Relaxed structures: ScAlP2

The amount of Si in ScAlP2 was varied, by putting it in place of one P atom (next to 1 Al and 3 Sc) in cells of 36, 16 and 8 atoms. In each cell the atoms and the lattice relaxed.

Si substituting for P (next to 1 Al and 3 Sc) in ScAlP2 (P3m1), 5.56% Si, spin-polarized, relaxed in PBEsol (Quantum ESPRESSO):
{"group": "R3m", "cell": {"a": 11.944, "c": 20.056}, "sites": [["Al", "3a", 0, 0, 0.2231], ["Al", "3a", 0, 0, 0.5486], ["Al", "3a", 0, 0, 0.8981], ["Al", "18c", 0.0006, 0.3359, 0.5538], ["P", "3a", 0, 0, 0.105], ["P", "3a", 0, 0, 0.4305], ["P", "9b", 0.1074, 0.5537, 0.5966], ["P", "9b", 0.1094, 0.5547, 0.9246], ["P", "9b", 0.1108, 0.2215, 0.5854], ["P", "18c", 0.0026, 0.3288, 0.7691], ["Sc", "9b", 0.107, 0.5535, 0.0544], ["Sc", "9b", 0.1097, 0.5548, 0.7256], ["Sc", "9b", 0.1106, 0.2211, 0.7138], ["Si", "3a", 0, 0, 0.7766]]}
